Relaxed structures: InGaAlSb3

In InGaAlSb3, one Sb atom in 12 (next to 2 Al, 1 Ga and 1 In) was replaced by Ge or Sn. All runs used one cell of 24 atoms, in which the atoms and the lattice relaxed.

Ge substituting for Sb (next to 2 Al, 1 Ga and 1 In) in InGaAlSb3 (Pm), 1 in 12, relaxed in r2SCAN:
24
Lattice="7.6112 -4.4011 0.0022 -7.6112 -4.4011 -0.0022 -0.0031 4.4011 -10.914" pbc="T T T"
In -3.821 -2.177 -10.852
In 3.79 -2.224 -10.85
In -7.582 0 -10.877
In 0.007 0 -10.628
Sb -0.011 -4.401 -8.067
Sb -3.81 -2.226 -8.044
Sb 3.801 -2.175 -8.042
Ge -0.014 0 -8.014
Ga 2.537 -4.401 -7.252
Al -1.197 -2.087 -7.284
Ga 2.358 0 -7.269
Al -1.197 2.087 -7.284
Sb 2.532 -4.401 -4.582
Sb -1.26 -2.198 -4.595
Sb 6.351 -2.203 -4.593
Sb 2.529 0 -4.583
Al -2.526 -4.401 -3.716
Ga -6.347 -2.201 -3.713
Ga 1.264 -2.2 -3.711
Al -2.526 0 -3.702
Sb 1.245 -6.55 -1.063
Sb -2.478 -4.401 -1.052
Sb 1.245 -2.252 -1.063
Sb 5.07 -4.401 -1.043

Ge substituting for Sb (next to 2 Al, 1 Ga and 1 In) in InGaAlSb3 (Pm), 1 in 12, relaxed in PBEsol:
24
Lattice="7.5782 -4.3828 0.0035 -7.5782 -4.3828 -0.0035 -0.0049 4.3828 -10.8651" pbc="T T T"
In -3.809 -2.166 -10.803
In 3.769 -2.217 -10.799
In -7.548 0 -10.83
In 0.005 0 -10.578
Sb -0.013 -4.383 -8.032
Sb -3.796 -2.22 -8.007
Sb 3.782 -2.163 -8.003
Ge -0.012 0 -7.975
Al -1.195 -2.08 -7.256
Al -1.195 2.08 -7.256
Ga 2.525 -4.383 -7.222
Ga 2.351 0 -7.237
Sb 2.519 -4.383 -4.563
Sb -1.255 -2.19 -4.576
Sb 6.323 -2.193 -4.573
Sb 2.517 0 -4.564
Al -2.516 -4.383 -3.699
Ga -6.319 -2.192 -3.7
Ga 1.259 -2.191 -3.696
Al -2.517 0 -3.686
Sb 1.237 -6.518 -1.059
Sb 1.237 -2.248 -1.059
Sb -2.464 -4.383 -1.043
Sb 5.047 -4.383 -1.032

Ge substituting for Sb (next to 2 Al, 1 Ga and 1 In) in InGaAlSb3 (Pm), 1 in 12, relaxed in HSE06:
24
Lattice="7.5984 -4.3942 -0.0014 -7.5984 -4.3942 0.0014 0.002 4.3942 -10.9413" pbc="T T T"
In 0.032 -4.394 -10.888
In -3.807 -2.174 -10.871
In 3.792 -2.22 -10.872
In 0.011 0 -10.653
Sb -0.012 -4.394 -8.085
Sb -3.795 -2.224 -8.067
Sb 3.803 -2.171 -8.068
Ge -0.013 0 -8.037
Ga 2.538 -4.394 -7.273
Al -1.194 -2.086 -7.296
Ga 2.365 0 -7.29
Al -1.194 2.086 -7.296
Sb 2.533 -4.394 -4.596
Sb -1.261 -2.196 -4.607
Sb 6.338 -2.199 -4.609
Sb 2.53 0 -4.597
Al -2.52 -4.394 -3.725
Ga -6.334 -2.198 -3.722
Ga 1.264 -2.196 -3.723
Al -2.519 0 -3.713
Sb 1.242 -6.541 -1.069
Sb -2.475 -4.394 -1.059
Sb 5.061 -4.394 -1.054
Sb 1.242 -2.247 -1.069

Sn substituting for Sb (next to 2 Al, 1 Ga and 1 In) in InGaAlSb3 (Pm), 1 in 12, relaxed in r2SCAN:
24
Lattice="7.6693 -4.4351 0.0012 -7.6693 -4.4351 -0.0012 -0.0016 4.4351 -10.9671" pbc="T T T"
In -3.848 -2.21 -10.913
In 3.821 -2.225 -10.912
In -7.649 0 -10.944
In 0.015 0 -10.853
Sb 0.005 -4.435 -8.115
Sb -3.843 -2.237 -8.09
Sb 3.826 -2.198 -8.089
Sn -0.019 0 -8.092
Ga 2.561 -4.435 -7.265
Al -1.264 -2.207 -7.261
Al 6.405 -2.228 -7.259
Ga 2.484 0 -7.273
Sb 2.554 -4.435 -4.592
Sb -1.276 -2.229 -4.576
Sb 6.393 -2.206 -4.574
Sb 2.57 0 -4.606
Al -2.555 -4.435 -3.691
Ga -6.383 -2.229 -3.743
Ga 1.286 -2.206 -3.742
Al -2.547 0 -3.714
Sb 1.274 -6.634 -1.092
Sb 1.274 -2.236 -1.092
Sb -2.541 -4.435 -1.043
Sb 5.108 -4.435 -1.043

Sn substituting for Sb (next to 2 Al, 1 Ga and 1 In) in InGaAlSb3 (Pm), 1 in 12, relaxed in PBEsol:
24
Lattice="7.6343 -4.4156 0.0028 -7.6343 -4.4156 -0.0028 -0.004 4.4156 -10.9166" pbc="T T T"
In -3.834 -2.2 -10.859
In 3.8 -2.216 -10.857
In -7.613 0 -10.895
In 0.013 0 -10.797
Sb 0.005 -4.416 -8.08
Sb -3.83 -2.23 -8.052
Sn -0.021 0 -8.051
Sb 3.804 -2.186 -8.049
Ga 2.549 -4.416 -7.235
Al -1.261 -2.198 -7.232
Al 6.373 -2.217 -7.229
Ga 2.47 0 -7.241
Sb 2.539 -4.416 -4.573
Sb -1.27 -2.221 -4.555
Sb 6.365 -2.194 -4.552
Sb 2.558 0 -4.587
Al -2.546 -4.416 -3.672
Ga -6.353 -2.22 -3.73
Ga 1.281 -2.195 -3.727
Al -2.536 0 -3.701
Sb 1.267 -6.602 -1.087
Sb 1.267 -2.229 -1.087
Sb -2.528 -4.416 -1.032
Sb 5.085 -4.416 -1.034

Sn substituting for Sb (next to 2 Al, 1 Ga and 1 In) in InGaAlSb3 (Pm), 1 in 12, relaxed in HSE06:
24
Lattice="7.6924 -4.4294 -0.0169 -7.6924 -4.4294 0.0169 0.0242 4.4294 -10.9391" pbc="T T T"
In 0.037 -4.429 -10.911
In -3.834 -2.207 -10.882
In 3.859 -2.223 -10.899
In 0.036 0 -10.841
Sb 0.018 -4.429 -8.086
Sb -3.827 -2.235 -8.059
Sb 3.865 -2.195 -8.076
Sn -0.001 0 -8.069
Ga 2.586 -4.429 -7.261
Ga 2.514 0 -7.279
Al -1.252 -2.201 -7.244
Al -1.252 2.201 -7.244
Sb 2.575 -4.429 -4.58
Sb -1.273 -2.226 -4.556
Sb 6.42 -2.203 -4.573
Sb 2.589 0 -4.594
Al -2.555 -4.429 -3.683
Ga -6.395 -2.226 -3.72
Ga 1.297 -2.204 -3.737
Al -2.546 0 -3.701
Sb 1.282 -6.63 -1.076
Sb 1.282 -2.229 -1.076
Sb -2.546 -4.429 -1.028
Sb 5.128 -4.429 -1.048
